Computed properties of Ta2WMo2C5 (P3m1)

The starting structure is that of MoC (P-6m2), with 2/5 of the Mo replaced by Ta and 1/5 of the Mo replaced by W in one ordered arrangement.

Structure relaxed by PBEsol in the program GPAW. Relaxed separately: the machine-learned potential PET-OMAD-S.

Computing times, on virtual CPUs of a shared server
Method | k-points | One run
PBEsol (GPAW) | 13×13×3 | 2.5 min on 2 CPUs
TPSS (VASP) | 13×13×3 | not given
PET-OMAD-S | n/a | under 1 s on 1 CPU
One run is the wall time to compute the 10-atom cell from scratch, at fixed geometry with those k-points, plus any analysis of its bands, orbitals and charges, which differs between methods.

The density of states is a broadened average over interpolated bands, and can be 20% or more from the value at the Fermi level itself. The formation energy's elemental references include diamond-cubic C.

The crystal is trigonal (P3m1). Its primitive cell in JSON:
{"lattice_angstrom": [[-1.4707, 2.5473, 0.0], [-1.4707, -2.5473, 0.0], [0.0, 0.0, 14.1822]], "species": ["C", "C", "C", "C", "C", "Mo", "Mo", "Ta", "Ta", "W"], "fractional": [[0.3333, 0.6667, 0.9074], [0.3333, 0.6667, 0.6996], [0.3333, 0.6667, 0.4921], [0.3333, 0.6667, 0.2982], [0.3333, 0.6667, 0.1026], [0.0, 0.0, 0.3974], [0.0, 0.0, 0.2006], [0.0, 0.0, 0.8009], [0.0, 0.0, 0.5984], [0.0, 0.0, 0.0028]]}

At 0 K, PET-OMAD-S finds no imaginary vibration in a supercell of 40 atoms.

Property | PBEsol | PET-OMAD-S
Formation energy (eV/atom) | −0.229 | −0.258
Volume per atom (Å³) | 10.63 | 10.64
Bulk modulus (GPa) | n/a | 310
Density of states at E_F (states/eV per atom) | 0.41 | n/a

It has no band gap in PBEsol, and the states at the Fermi level are mainly Ta d and Mo d.